Relaxed structures: NaRhSe2

The amount of Cl in NaRhSe2 was varied, by putting it in place of one Se atom (site 1 of 2) in cells of 28, 16 and 8 atoms. In each cell the atoms and the lattice relaxed.

NaRhSe2 (R3m), relaxed in LDA (GPAW):
{"group": "R3m", "cell": {"a": 3.736, "c": 19.604}, "sites": [["Na", "3a", 0, 0, 0], ["Rh", "3a", 0, 0, 0.8332], ["Se", "3a", 0, 0, 0.2289], ["Se", "3a", 0, 0, 0.4374]]}

NaRhSe2 (R3m), relaxed in HSEsol (VASP):
{"group": "R3m", "cell": {"a": 3.713, "c": 20.13}, "sites": [["Na", "3a", 0, 0, 0.0004], ["Rh", "3a", 0, 0, 0.1667], ["Se", "3a", 0, 0, 0.562], ["Se", "3a", 0, 0, 0.7715]]}

Cl substituting for Se (site 1 of 2) in NaRhSe2 (R3m), 7.14% Cl, relaxed in r2SCAN (VASP):
{"group": "R3", "cell": {"a": 9.968, "c": 20.068}, "sites": [["Cl", "3a", 0, 0, 0.1378], ["Na", "3a", 0, 0, 0.716], ["Na", "9b", 0.0465, 0.8104, 0.3815], ["Na", "9b", 0.1412, 0.4303, 0.7148], ["Rh", "3a", 0, 0, 0.549], ["Rh", "9b", 0.0485, 0.8062, 0.2154], ["Rh", "9b", 0.1431, 0.4279, 0.5479], ["Se", "3a", 0, 0, 0.9445], ["Se", "9b", 0.046, 0.807, 0.6104], ["Se", "9b", 0.0485, 0.8098, 0.8173], ["Se", "9b", 0.1431, 0.429, 0.9442], ["Se", "9b", 0.1434, 0.4293, 0.1515]]}

Cl substituting for Se (site 1 of 2) in NaRhSe2 (R3m), 7.14% Cl, relaxed in PBEsol (VASP):
{"group": "R3", "cell": {"a": 9.953, "c": 19.853}, "sites": [["Cl", "3a", 0, 0, 0.7128], ["Na", "3a", 0, 0, 0.1421], ["Na", "9b", 0.0456, 0.237, 0.809], ["Na", "9b", 0.1439, 0.7138, 0.1423], ["Rh", "3a", 0, 0, 0.3084], ["Rh", "9b", 0.0489, 0.2389, 0.9759], ["Rh", "9b", 0.1409, 0.7147, 0.3093], ["Se", "3a", 0, 0, 0.9137], ["Se", "9b", 0.0471, 0.2377, 0.3711], ["Se", "9b", 0.0475, 0.2381, 0.5811], ["Se", "9b", 0.1392, 0.7115, 0.9154], ["Se", "9b", 0.1438, 0.7156, 0.705]]}

Cl substituting for Se (site 1 of 2) in NaRhSe2 (R3m), 12.5% Cl, relaxed in r2SCAN (VASP) (doubtful):
{"group": "R3m", "cell": {"a": 7.523, "c": 20.082}, "sites": [["Cl", "3a", 0, 0, 0.0786], ["Na", "3a", 0, 0, 0.5006], ["Na", "9b", 0.004, 0.502, 0.4979], ["Rh", "3a", 0, 0, 0.6666], ["Rh", "9b", 0.1723, 0.3447, 0.9979], ["Se", "3a", 0, 0, 0.2703], ["Se", "9b", 0.0009, 0.5004, 0.0632], ["Se", "9b", 0.1671, 0.3343, 0.603]]}

Cl substituting for Se (site 1 of 2) in NaRhSe2 (R3m), 12.5% Cl, relaxed in PBEsol (VASP):
{"group": "R3m", "cell": {"a": 7.508, "c": 19.85}, "sites": [["Cl", "3a", 0, 0, 0.9288], ["Na", "3a", 0, 0, 0.4991], ["Na", "9b", 0.168, 0.336, 0.8351], ["Rh", "3a", 0, 0, 0.3333], ["Rh", "9b", 0.0093, 0.5046, 0.3345], ["Se", "3a", 0, 0, 0.7276], ["Se", "9b", 0, 0.5, 0.9378], ["Se", "9b", 0.0009, 0.5005, 0.7289]]}

Cl substituting for Se (site 1 of 2) in NaRhSe2 (R3m), 12.5% Cl, relaxed in LDA (GPAW):
{"group": "R3m", "cell": {"a": 7.45, "c": 19.534}, "sites": [["Cl", "3a", 0, 0, 0.9286], ["Na", "3a", 0, 0, 0.4991], ["Na", "9b", 0.1677, 0.3353, 0.8352], ["Rh", "3a", 0, 0, 0.3332], ["Rh", "9b", 0.0091, 0.5045, 0.3345], ["Se", "3a", 0, 0, 0.7284], ["Se", "9b", 0.0001, 0.5001, 0.9367], ["Se", "9b", 0.0011, 0.5005, 0.7297]]}

Cl substituting for Se (site 1 of 2) in NaRhSe2 (R3m), 25% Cl, spin-polarized, relaxed in r2SCAN (VASP):
8
Lattice="-1.8731 3.2442 0 1.8731 3.2442 0 -1.8731 1.0814 -13.6535" pbc="T T T"
Na 0 4.326 -13.615
Cl -1.873 3.244 -11.983
Rh -1.873 5.407 -9.94
Se 0 4.326 -8.906
Na 0 2.163 -6.72
Se 0 4.326 -4.715
Rh -1.873 3.244 -3.429
Se 0 2.163 -2.157

Cl substituting for Se (site 1 of 2) in NaRhSe2 (R3m), 25% Cl, spin-polarized, relaxed in PBEsol (VASP):
8
Lattice="-1.8657 3.2315 0 1.8657 3.2315 0 -1.8657 1.0772 -13.5352" pbc="T T T"
Na 0 4.309 -13.49
Cl -1.866 3.232 -11.842
Rh -1.866 5.386 -9.882
Se 0 4.309 -8.856
Na 0 2.154 -6.677
Se 0 4.309 -4.638
Rh -1.866 3.232 -3.394
Se 0 2.154 -2.155
